Relaxed structures: CH3N3O2S

In CH3N3O2S, every S atom was replaced by Se or Te. Each began in the structure of CH3N3O2S, and the atoms and the lattice relaxed within its symmetry.

CH3N3O2Se (P-1), relaxed in r2SCAN+D3(BJ):
{"group": "P-1", "cell": {"a": 5.727, "b": 6.024, "c": 7.581, "alpha": 71.23, "beta": 70.88, "gamma": 89.53}, "sites": [["C", "2i", 0.2245, 0.1536, 0.6157], ["H", "2i", 0.0986, 0.1815, 0.5317], ["H", "2i", 0.1942, 0.9781, 0.7251], ["H", "2i", 0.4182, 0.2083, 0.5216], ["N", "2i", 0.3452, 0.1212, 0.1751], ["N", "2i", 0.3722, 0.2373, 0.0182], ["N", "2i", 0.4196, 0.3691, 0.8459], ["O", "2i", 0.1042, 0.727, 0.0456], ["O", "2i", 0.1708, 0.6337, 0.6108], ["Se", "2i", 0.1432, 0.3682, 0.7607]]}

CH3N3O2Se (P-1), held on the lattice of CH3N3O2S, relaxed in r2SCAN+D3(BJ):
{"group": "P-1", "cell": {"a": 5.604, "b": 5.919, "c": 7.448, "alpha": 72.46, "beta": 71.14, "gamma": 89.06}, "sites": [["C", "2i", 0.2268, 0.147, 0.6143], ["H", "2i", 0.0975, 0.1739, 0.5295], ["H", "2i", 0.1978, 0.9717, 0.724], ["H", "2i", 0.4233, 0.2, 0.5198], ["N", "2i", 0.3466, 0.1192, 0.1777], ["N", "2i", 0.3763, 0.2369, 0.0204], ["N", "2i", 0.4257, 0.3696, 0.8479], ["O", "2i", 0.1053, 0.7231, 0.0439], ["O", "2i", 0.1695, 0.6343, 0.6102], ["Se", "2i", 0.144, 0.3686, 0.7607]]}
